Relaxed structures: ZrTi3Co2Ge2

In ZrTi3Co2Ge2, every Ge atom was replaced by Si or Pb. Each began in the structure of ZrTi3Co2Ge2, and the atoms and the lattice relaxed within its symmetry.

ZrTi3Co2Ge2 (Pm), relaxed in r2SCAN+rVV10 (VASP):
{"group": "Pm", "cell": {"a": 5.151, "b": 3.701, "c": 6.473, "beta": 91.41}, "sites": [["Co", "1a", 0.3998, 0, 0.4142], ["Co", "1a", 0.5885, 0, 0.8432], ["Ge", "1b", 0.1151, 0.5, 0.295], ["Ge", "1b", 0.8948, 0.5, 0.7854], ["Ti", "1a", 0.1466, 0, 0.9979], ["Ti", "1a", 0.8589, 0, 0.4989], ["Ti", "1b", 0.3877, 0.5, 0.655], ["Zr", "1b", 0.6087, 0.5, 0.1486]]}

ZrTi3Co2Ge2 (Pm), relaxed in MS-B86bl (VASP):
{"group": "Pm", "cell": {"a": 5.157, "b": 3.72, "c": 6.463, "beta": 91.36}, "sites": [["Co", "1a", 0.3951, 0, 0.4142], ["Co", "1a", 0.593, 0, 0.8432], ["Ge", "1b", 0.1164, 0.5, 0.2942], ["Ge", "1b", 0.894, 0.5, 0.7851], ["Ti", "1a", 0.1449, 0, 0.9979], ["Ti", "1a", 0.8595, 0, 0.4981], ["Ti", "1b", 0.3874, 0.5, 0.6562], ["Zr", "1b", 0.6096, 0.5, 0.1493]]}

ZrTi3Co2Si2 (Pm), relaxed in PBEsol (VASP):
{"group": "Pm", "cell": {"a": 5.086, "b": 3.646, "c": 6.338, "beta": 91.77}, "sites": [["Co", "1a", 0.3875, 0, 0.411], ["Co", "1a", 0.6079, 0, 0.8362], ["Si", "1b", 0.1187, 0.5, 0.2964], ["Si", "1b", 0.8932, 0.5, 0.7851], ["Ti", "1a", 0.1323, 0, 0.0034], ["Ti", "1a", 0.8662, 0, 0.4977], ["Ti", "1b", 0.3821, 0.5, 0.6605], ["Zr", "1b", 0.612, 0.5, 0.1479]]}

ZrTi3Co2Pb2 (Pm), relaxed in PBEsol (VASP):
{"group": "Pm", "cell": {"a": 5.641, "b": 3.881, "c": 6.556, "beta": 91.45}, "sites": [["Co", "1a", 0.4114, 0, 0.4153], ["Co", "1a", 0.5739, 0, 0.8329], ["Pb", "1b", 0.0944, 0.5, 0.2991], ["Pb", "1b", 0.9127, 0.5, 0.7977], ["Ti", "1a", 0.2154, 0, 0.9883], ["Ti", "1a", 0.794, 0, 0.4905], ["Ti", "1b", 0.4135, 0.5, 0.6577], ["Zr", "1b", 0.5846, 0.5, 0.1567]]}

ZrTi3Co2Pb2 (Pm), relaxed in r2SCAN+rVV10 (VASP):
{"group": "Pm", "cell": {"a": 5.652, "b": 3.87, "c": 6.669, "beta": 91.54}, "sites": [["Co", "1a", 0.4165, 0, 0.4142], ["Co", "1a", 0.5697, 0, 0.8335], ["Pb", "1b", 0.0964, 0.5, 0.2992], ["Pb", "1b", 0.9091, 0.5, 0.7982], ["Ti", "1a", 0.2129, 0, 0.9876], ["Ti", "1a", 0.7988, 0, 0.4933], ["Ti", "1b", 0.4111, 0.5, 0.6565], ["Zr", "1b", 0.5855, 0.5, 0.1559]]}

ZrTi3Co2Pb2 (Pm), relaxed in MS-B86bl (VASP):
{"group": "Pm", "cell": {"a": 5.664, "b": 3.902, "c": 6.645, "beta": 91.36}, "sites": [["Co", "1a", 0.4115, 0, 0.4153], ["Co", "1a", 0.5743, 0, 0.835], ["Pb", "1b", 0.0966, 0.5, 0.2989], ["Pb", "1b", 0.91, 0.5, 0.7969], ["Ti", "1a", 0.2099, 0, 0.9883], ["Ti", "1a", 0.7999, 0, 0.492], ["Ti", "1b", 0.412, 0.5, 0.6562], ["Zr", "1b", 0.5858, 0.5, 0.1557]]}

ZrTi3Co2Si2 (Pm), held on the lattice of ZrTi3Co2Ge2, relaxed in r2SCAN (VASP):
{"group": "Pm", "cell": {"a": 5.157, "b": 3.706, "c": 6.491, "beta": 91.43}, "sites": [["Co", "1a", 0.3872, 0, 0.412], ["Co", "1a", 0.6053, 0, 0.8345], ["Si", "1b", 0.1217, 0.5, 0.2983], ["Si", "1b", 0.8894, 0.5, 0.7865], ["Ti", "1a", 0.1342, 0, 0.0025], ["Ti", "1a", 0.8659, 0, 0.4994], ["Ti", "1b", 0.3837, 0.5, 0.6572], ["Zr", "1b", 0.6125, 0.5, 0.1478]]}

ZrTi3Co2Si2 (Pm), held on the lattice of ZrTi3Co2Ge2, relaxed in PBEsol (VASP):
{"group": "Pm", "cell": {"a": 5.128, "b": 3.702, "c": 6.378, "beta": 91.33}, "sites": [["Co", "1a", 0.3858, 0, 0.4113], ["Co", "1a", 0.6087, 0, 0.8348], ["Si", "1b", 0.1187, 0.5, 0.2972], ["Si", "1b", 0.8929, 0.5, 0.7858], ["Ti", "1a", 0.1325, 0, 0.0033], ["Ti", "1a", 0.865, 0, 0.4985], ["Ti", "1b", 0.3849, 0.5, 0.6589], ["Zr", "1b", 0.6115, 0.5, 0.1484]]}
